Relaxed structures: Hf2TiSnS8

Sheets with different numbers of (100) layers were taken from layered Hf2TiSnS8, stacked as in the bulk. Indices refer to the conventional cell of the ordered crystal (Pm). Each sheet stands free in vacuum, and its atoms and in-plane lattice relaxed.

A sheet of Hf2TiSnS8 (Pm), 1 layer, relaxed in PBE+D3(BJ) (GPAW):
12
Lattice="3.5746 0 0 0 12.4462 0 0 0 16.0424" pbc="T T F"
S 0 8.397 6.471
S 1.787 11.417 6.496
S 0 2.081 6.638
S 1.787 5.138 6.565
Ti 1.787 9.403 7.782
Sn 0 6.264 7.995
Hf 0 12.391 8.027
Hf 1.787 3.073 8.161
S 0 10.227 9.287
S 1.787 7.424 9.366
S 1.787 0.932 9.533
S 0 4.155 9.582

A sheet of Hf2TiSnS8 (Pm), 2 layers, relaxed in PBE+D3(BJ) (GPAW):
24
Lattice="3.5713 0 0 0 12.4371 0 0 0 21.7663" pbc="T T F"
S 1.786 5.152 6.526
S 0 8.406 6.502
S 1.786 11.369 6.496
S 0 2.054 6.573
Ti 1.786 9.387 7.848
Sn 0 6.262 7.97
Hf 0 12.378 7.996
Hf 1.786 3.063 8.086
S 0 10.244 9.322
S 1.786 7.387 9.377
S 1.786 0.948 9.487
S 0 4.128 9.514
S 0 8.329 12.22
S 1.786 11.344 12.228
S 1.786 5.087 12.321
S 0 2.019 12.37
Ti 1.786 9.339 13.515
Sn 0 6.193 13.763
Hf 0 12.318 13.759
Hf 1.786 3.011 13.889
S 0 10.164 15.026
S 1.786 7.368 15.116
S 1.786 0.871 15.263
S 0 4.079 15.326
